Relaxed structures: WMo7

One point defect at a time was put into WMo7: Mo vacancy (site 1 of 3); Mo vacancy (site 2 of 3); W vacancy. The perfect cell has 32 atoms. Its lattice was held, and the atoms relaxed.

WMo7 (R-3m), relaxed in r2SCAN:
{"group": "R-3m", "cell": {"a": 8.916, "c": 10.921}, "sites": [["Mo", "6c", 0, 0, 0.3751], ["Mo", "18h", 0.0001, 0.5001, 0.375], ["Mo", "18h", 0.0003, 0.5001, 0.1249], ["W", "6c", 0, 0, 0.1253]]}

WMo7 (R-3m), relaxed in PBEsol:
{"group": "R-3m", "cell": {"a": 8.858, "c": 10.851}, "sites": [["Mo", "6c", 0, 0, 0.3751], ["Mo", "18h", 0.0002, 0.5001, 0.3749], ["Mo", "18h", 0.0003, 0.5002, 0.1249], ["W", "6c", 0, 0, 0.1253]]}

A neutral Mo vacancy (site 1 of 3) in WMo7 (R-3m), 32-atom cell, relaxed in r2SCAN:
{"group": "R3m", "cell": {"a": 8.916, "c": 21.843}, "sites": [["Mo", "3a", 0, 0, 0.3121], ["Mo", "3a", 0, 0, 0.6875], ["Mo", "3a", 0, 0, 0.8122], ["Mo", "9b", 0.0012, 0.5006, 0.3127], ["Mo", "9b", 0.0017, 0.5009, 0.8127], ["Mo", "9b", 0.0034, 0.5017, 0.9366], ["Mo", "9b", 0.1667, 0.3334, 0.0208], ["Mo", "9b", 0.1668, 0.3336, 0.5208], ["Mo", "9b", 0.1673, 0.3345, 0.3957], ["Mo", "9b", 0.1673, 0.3347, 0.8958], ["Mo", "9b", 0.1682, 0.3363, 0.7717], ["W", "3a", 0, 0, 0.063], ["W", "3a", 0, 0, 0.4373], ["W", "3a", 0, 0, 0.5628], ["W", "3a", 0, 0, 0.9373]]}

A neutral Mo vacancy (site 1 of 3) in WMo7 (R-3m), 32-atom cell, relaxed in PBEsol:
{"group": "R3m", "cell": {"a": 8.858, "c": 21.701}, "sites": [["Mo", "3a", 0, 0, 0.3119], ["Mo", "3a", 0, 0, 0.6875], ["Mo", "3a", 0, 0, 0.8121], ["Mo", "9b", 0.0014, 0.5007, 0.3127], ["Mo", "9b", 0.002, 0.501, 0.8127], ["Mo", "9b", 0.0034, 0.5017, 0.9366], ["Mo", "9b", 0.1667, 0.3335, 0.0208], ["Mo", "9b", 0.1669, 0.3337, 0.5208], ["Mo", "9b", 0.1673, 0.3347, 0.3957], ["Mo", "9b", 0.1675, 0.3349, 0.8957], ["Mo", "9b", 0.1681, 0.3361, 0.7717], ["W", "3a", 0, 0, 0.0632], ["W", "3a", 0, 0, 0.4373], ["W", "3a", 0, 0, 0.5629], ["W", "3a", 0, 0, 0.9373]]}

A neutral Mo vacancy (site 2 of 3) in WMo7 (R-3m), 32-atom cell, relaxed in r2SCAN:
31
Lattice="-8.9162 0 0 -4.4581 -7.7217 0 0 5.1478 7.2809" pbc="T T T"
Mo -6.688 -6.434 0.441
Mo -11.144 -6.426 0.457
Mo -8.923 -2.579 0.457
Mo -4.455 -2.576 0.457
Mo -11.146 -3.861 1.365
Mo -6.685 -3.86 1.365
W -8.915 0 1.367
Mo -4.458 -0.003 1.365
W -8.92 -5.146 2.272
Mo -4.453 -5.142 2.273
Mo -6.688 -1.287 2.286
Mo -2.231 -1.294 2.273
Mo -8.892 -2.561 3.204
Mo -4.48 -2.561 3.201
Mo -6.686 1.26 3.204
Mo -2.226 1.285 3.187
Mo -11.146 -3.86 4.087
Mo -6.686 -3.847 4.1
Mo -8.908 -0.005 4.1
Mo -4.47 -0.008 4.1
Mo -11.144 -1.287 5.006
Mo -8.915 2.573 5.006
W -4.458 2.574 5.009
Mo -8.909 -2.567 5.912
W -4.467 -2.569 5.91
Mo -6.69 1.277 5.912
Mo -2.229 1.287 5.923
Mo -8.893 -0.013 6.808
Mo -4.48 -0.011 6.808
Mo -6.684 3.859 6.827
Mo -2.231 3.886 6.808

A neutral Mo vacancy (site 2 of 3) in WMo7 (R-3m), 32-atom cell, relaxed in PBEsol:
31
Lattice="-8.8577 0 0 -4.4288 -7.671 0 0 5.114 7.2337" pbc="T T T"
Mo -6.644 -6.392 0.436
Mo -11.071 -6.383 0.454
Mo -8.865 -2.563 0.454
Mo -4.425 -2.559 0.456
Mo -11.073 -3.835 1.356
Mo -6.64 -3.834 1.355
W -8.857 0 1.359
Mo -4.429 -0.003 1.355
W -8.862 -5.111 2.256
Mo -4.423 -5.108 2.258
Mo -6.643 -1.279 2.273
Mo -2.217 -1.287 2.258
Mo -8.834 -2.544 3.183
Mo -4.45 -2.545 3.179
Mo -6.643 1.252 3.183
Mo -2.211 1.277 3.166
Mo -11.074 -3.835 4.059
Mo -6.641 -3.82 4.074
Mo -8.848 -0.006 4.075
Mo -4.441 -0.009 4.074
Mo -11.07 -1.278 4.973
Mo -8.857 2.555 4.973
W -4.429 2.557 4.977
W -4.44 -2.551 5.87
Mo -8.849 -2.548 5.873
Mo -6.646 1.267 5.873
Mo -2.213 1.278 5.886
Mo -8.835 -0.013 6.764
Mo -4.45 -0.009 6.765
Mo -6.64 3.834 6.783
Mo -2.217 3.859 6.765

A neutral W vacancy in WMo7 (R-3m), 32-atom cell, relaxed in r2SCAN:
{"group": "R3m", "cell": {"a": 8.916, "c": 21.843}, "sites": [["Mo", "3a", 0, 0, 0.187], ["Mo", "3a", 0, 0, 0.3123], ["Mo", "3a", 0, 0, 0.6875], ["Mo", "3a", 0, 0, 0.8123], ["Mo", "9b", 0.0006, 0.5003, 0.1876], ["Mo", "9b", 0.002, 0.501, 0.6877], ["Mo", "9b", 0.003, 0.5015, 0.8117], ["Mo", "9b", 0.1667, 0.3334, 0.8958], ["Mo", "9b", 0.1668, 0.3336, 0.3958], ["Mo", "9b", 0.1669, 0.3339, 0.2708], ["Mo", "9b", 0.1674, 0.3349, 0.7707], ["Mo", "9b", 0.168, 0.336, 0.6466], ["W", "3a", 0, 0, 0.4376], ["W", "3a", 0, 0, 0.5625], ["W", "3a", 0, 0, 0.9381]]}

A neutral W vacancy in WMo7 (R-3m), 32-atom cell, relaxed in PBEsol:
{"group": "R3m", "cell": {"a": 8.858, "c": 21.701}, "sites": [["Mo", "3a", 0, 0, 0.1868], ["Mo", "3a", 0, 0, 0.3123], ["Mo", "3a", 0, 0, 0.6874], ["Mo", "3a", 0, 0, 0.8123], ["Mo", "9b", 0.0006, 0.5003, 0.1876], ["Mo", "9b", 0.0022, 0.5011, 0.6878], ["Mo", "9b", 0.0031, 0.5016, 0.8117], ["Mo", "9b", 0.1667, 0.3335, 0.8958], ["Mo", "9b", 0.1669, 0.3337, 0.3958], ["Mo", "9b", 0.1669, 0.3338, 0.2708], ["Mo", "9b", 0.1676, 0.3351, 0.7707], ["Mo", "9b", 0.1679, 0.3359, 0.6466], ["W", "3a", 0, 0, 0.4376], ["W", "3a", 0, 0, 0.5626], ["W", "3a", 0, 0, 0.9382]]}
